Relaxed structures: TiPI

In TiPI at 1 GPa, every P atom was replaced by Sb or Bi. Each began in the structure of TiPI, and the atoms and the lattice relaxed at 1 GPa within its symmetry.

TiPI (P3m1), at 1 GPa, relaxed in r2SCAN+rVV10 (our DFT code):
{"group": "P3m1", "cell": {"a": 3.679, "c": 6.108}, "sites": [["I", "1b", "1/3", "2/3", 0.7269], ["P", "1a", 0, 0, 0.2298], ["Ti", "1c", "2/3", "1/3", 0.0434]]}

TiPI (P3m1), at 1 GPa, relaxed in rVV10 (our DFT code):
{"group": "P3m1", "cell": {"a": 3.718, "c": 6.132}, "sites": [["I", "1b", "1/3", "2/3", 0.7242], ["P", "1a", 0, 0, 0.2307], ["Ti", "1c", "2/3", "1/3", 0.045]]}

TiPI (P3m1), at 1 GPa, relaxed in LDA (GPAW):
{"group": "P3m1", "cell": {"a": 3.584, "c": 5.858}, "sites": [["I", "1b", "1/3", "2/3", 0.7165], ["P", "1a", 0, 0, 0.2426], ["Ti", "1c", "2/3", "1/3", 0.0409]]}

TiPI (P3m1), at 1 GPa, relaxed in r2SCAN+rVV10+SOC (our DFT code):
{"group": "P3m1", "cell": {"a": 3.679, "c": 6.109}, "sites": [["I", "1b", "1/3", "2/3", 0.7266], ["P", "1a", 0, 0, 0.2298], ["Ti", "1c", "2/3", "1/3", 0.0435]]}

TiSbI (P3m1), at 1 GPa, relaxed in r2SCAN+rVV10 (our DFT code):
{"group": "P3m1", "cell": {"a": 3.827, "c": 6.528}, "sites": [["I", "1b", "1/3", "2/3", 0.732], ["Sb", "1a", 0, 0, 0.2537], ["Ti", "1c", "2/3", "1/3", 0.0143]]}

TiSbI (P3m1), at 1 GPa, relaxed in rVV10 (our DFT code):
{"group": "P3m1", "cell": {"a": 3.867, "c": 6.561}, "sites": [["I", "1b", "1/3", "2/3", 0.7297], ["Sb", "1a", 0, 0, 0.2565], ["Ti", "1c", "2/3", "1/3", 0.0139]]}

TiSbI (P3m1), at 1 GPa, relaxed in LDA (GPAW):
{"group": "P3m1", "cell": {"a": 3.653, "c": 6.375}, "sites": [["I", "1b", "1/3", "2/3", 0.7241], ["Sb", "1a", 0, 0, 0.2706], ["Ti", "1c", "2/3", "1/3", 0.0053]]}

TiSbI (P3m1), at 1 GPa, relaxed in r2SCAN+rVV10+SOC (our DFT code):
{"group": "P3m1", "cell": {"a": 3.824, "c": 6.53}, "sites": [["I", "1b", "1/3", "2/3", 0.732], ["Sb", "1a", 0, 0, 0.2539], ["Ti", "1c", "2/3", "1/3", 0.0141]]}

TiBiI (P3m1), at 1 GPa, relaxed in r2SCAN+rVV10 (our DFT code):
{"group": "P3m1", "cell": {"a": 3.581, "c": 7.416}, "sites": [["Bi", "1a", 0, 0, 0.2716], ["I", "1b", "1/3", "2/3", 0.7425], ["Ti", "1c", "2/3", "1/3", 0.9859]]}

TiBiI (P3m1), at 1 GPa, relaxed in rVV10 (our DFT code):
{"group": "P3m1", "cell": {"a": 3.624, "c": 7.463}, "sites": [["Bi", "1a", 0, 0, 0.275], ["I", "1b", "1/3", "2/3", 0.7396], ["Ti", "1c", "2/3", "1/3", 0.9854]]}

TiBiI (P3m1), at 1 GPa, relaxed in LDA (GPAW):
{"group": "P3m1", "cell": {"a": 3.495, "c": 7.261}, "sites": [["Bi", "1a", 0, 0, 0.2773], ["I", "1b", "1/3", "2/3", 0.7377], ["Ti", "1c", "2/3", "1/3", 0.985]]}

TiBiI (P3m1), at 1 GPa, relaxed in r2SCAN+rVV10+SOC (our DFT code):
{"group": "P3m1", "cell": {"a": 3.617, "c": 7.271}, "sites": [["Bi", "1a", 0, 0, 0.2718], ["I", "1b", "1/3", "2/3", 0.7407], ["Ti", "1c", "2/3", "1/3", 0.9875]]}
